Relaxed structures: Ru2FeAl

Biaxial strain was applied to Ru2FeAl in the (110) plane. Positive strain is tensile. The atoms and the rest of the lattice relaxed, so that the only stress is the imposed one.

Ru2FeAl (Fm-3m), spin-polarized, not the ground state, relaxed in LDA (our DFT code):
{"group": "Fm-3m", "cell": {"a": 5.846}, "sites": [["Al", "4b", 0, 0, 0.5], ["Fe", "4a", 0, 0, 0], ["Ru", "8c", 0.25, 0.25, 0.25]]}

Ru2FeAl (Fm-3m), spin-polarized, not the ground state, relaxed in r2SCAN (our DFT code):
{"group": "Fm-3m", "cell": {"a": 5.937}, "sites": [["Al", "4b", 0, 0, 0.5], ["Fe", "4a", 0, 0, 0], ["Ru", "8c", 0.25, 0.25, 0.25]]}

Ru2FeAl (Fm-3m), -1.6% biaxial strain in the (110) plane, spin-polarized, not the ground state, relaxed in PBEsol (VASP):
{"group": "Immm", "cell": {"a": 4.104, "b": 4.216, "c": 5.804}, "sites": [["Al", "2c", 0, 0, 0.5], ["Fe", "2a", 0, 0, 0], ["Ru", "4j", 0, 0.5, 0.2506]]}

Ru2FeAl (Fm-3m), -1.6% biaxial strain in the (110) plane, spin-polarized, not the ground state, relaxed in LDA (our DFT code):
{"group": "Immm", "cell": {"a": 4.068, "b": 4.181, "c": 5.753}, "sites": [["Al", "2c", 0, 0, 0.5], ["Fe", "2a", 0, 0, 0], ["Ru", "4j", 0, 0.5, 0.2507]]}

Ru2FeAl (Fm-3m), -1.6% biaxial strain in the (110) plane, spin-polarized, not the ground state, relaxed in r2SCAN (our DFT code):
{"group": "Immm", "cell": {"a": 4.131, "b": 4.241, "c": 5.842}, "sites": [["Al", "2c", 0, 0, 0.5], ["Fe", "2a", 0, 0, 0], ["Ru", "4j", 0, 0.5, 0.2504]]}

Ru2FeAl (Fm-3m), -0.8% biaxial strain in the (110) plane, spin-polarized, not the ground state, relaxed in PBEsol (VASP):
{"group": "Immm", "cell": {"a": 4.137, "b": 4.193, "c": 5.851}, "sites": [["Al", "2c", 0, 0, 0.5], ["Fe", "2a", 0, 0, 0], ["Ru", "4j", 0, 0.5, 0.2503]]}

Ru2FeAl (Fm-3m), -0.8% biaxial strain in the (110) plane, spin-polarized, not the ground state, relaxed in LDA (our DFT code):
{"group": "Immm", "cell": {"a": 4.101, "b": 4.157, "c": 5.8}, "sites": [["Al", "2c", 0, 0, 0.5], ["Fe", "2a", 0, 0, 0], ["Ru", "4j", 0, 0.5, 0.2503]]}

Ru2FeAl (Fm-3m), -0.8% biaxial strain in the (110) plane, spin-polarized, not the ground state, relaxed in r2SCAN (our DFT code):
{"group": "Immm", "cell": {"a": 4.165, "b": 4.219, "c": 5.89}, "sites": [["Al", "2c", 0, 0, 0.5], ["Fe", "2a", 0, 0, 0], ["Ru", "4j", 0, 0.5, 0.2502]]}

Ru2FeAl (Fm-3m), +0.8% biaxial strain in the (110) plane, spin-polarized, not the ground state, relaxed in PBEsol (VASP):
{"group": "Immm", "cell": {"a": 4.148, "b": 4.204, "c": 5.945}, "sites": [["Al", "2c", 0, 0, 0.5], ["Fe", "2a", 0, 0, 0], ["Ru", "4j", 0, 0.5, 0.2503]]}

Ru2FeAl (Fm-3m), +0.8% biaxial strain in the (110) plane, spin-polarized, not the ground state, relaxed in LDA (our DFT code):
{"group": "Immm", "cell": {"a": 4.111, "b": 4.167, "c": 5.893}, "sites": [["Al", "2c", 0, 0, 0.5], ["Fe", "2a", 0, 0, 0], ["Ru", "4j", 0, 0.5, 0.2504]]}

Ru2FeAl (Fm-3m), +0.8% biaxial strain in the (110) plane, spin-polarized, not the ground state, relaxed in r2SCAN (our DFT code):
{"group": "Immm", "cell": {"a": 4.177, "b": 4.232, "c": 5.985}, "sites": [["Al", "2c", 0, 0, 0.5], ["Fe", "2a", 0, 0, 0], ["Ru", "4j", 0, 0.5, 0.2503]]}

Ru2FeAl (Fm-3m), +1.6% biaxial strain in the (110) plane, spin-polarized, not the ground state, relaxed in PBEsol (VASP):
{"group": "Immm", "cell": {"a": 4.125, "b": 4.237, "c": 5.992}, "sites": [["Al", "2c", 0, 0, 0.5], ["Fe", "2a", 0, 0, 0], ["Ru", "4j", 0, 0.5, 0.2507]]}

Ru2FeAl (Fm-3m), +1.6% biaxial strain in the (110) plane, spin-polarized, not the ground state, relaxed in LDA (our DFT code):
{"group": "Immm", "cell": {"a": 4.087, "b": 4.2, "c": 5.94}, "sites": [["Al", "2c", 0, 0, 0.5], ["Fe", "2a", 0, 0, 0], ["Ru", "4j", 0, 0.5, 0.2507]]}

Ru2FeAl (Fm-3m), +1.6% biaxial strain in the (110) plane, spin-polarized, not the ground state, relaxed in r2SCAN (our DFT code):
{"group": "Immm", "cell": {"a": 4.156, "b": 4.265, "c": 6.032}, "sites": [["Al", "2c", 0, 0, 0.5], ["Fe", "2a", 0, 0, 0], ["Ru", "4j", 0, 0.5, 0.2505]]}

Ru2FeAl (Fm-3m), +1.6% biaxial strain in the (110) plane, other dimensions held, spin-polarized, not the ground state, relaxed in PBEsol (VASP):
{"group": "Immm", "cell": {"a": 4.17, "b": 4.237, "c": 5.992}, "sites": [["Al", "2c", 0, 0, 0.5], ["Fe", "2a", 0, 0, 0], ["Ru", "4j", 0, 0.5, 0.2504]]}

Ru2FeAl (Fm-3m), +1.6% biaxial strain in the (110) plane, other dimensions held, spin-polarized, not the ground state, relaxed in LDA (our DFT code):
{"group": "Immm", "cell": {"a": 4.134, "b": 4.2, "c": 5.94}, "sites": [["Al", "2c", 0, 0, 0.5], ["Fe", "2a", 0, 0, 0], ["Ru", "4j", 0, 0.5, 0.2504]]}

Ru2FeAl (Fm-3m), +1.6% biaxial strain in the (110) plane, other dimensions held, spin-polarized, not the ground state, relaxed in r2SCAN (our DFT code):
{"group": "Immm", "cell": {"a": 4.198, "b": 4.265, "c": 6.032}, "sites": [["Al", "2c", 0, 0, 0.5], ["Fe", "2a", 0, 0, 0], ["Ru", "4j", 0, 0.5, 0.2503]]}
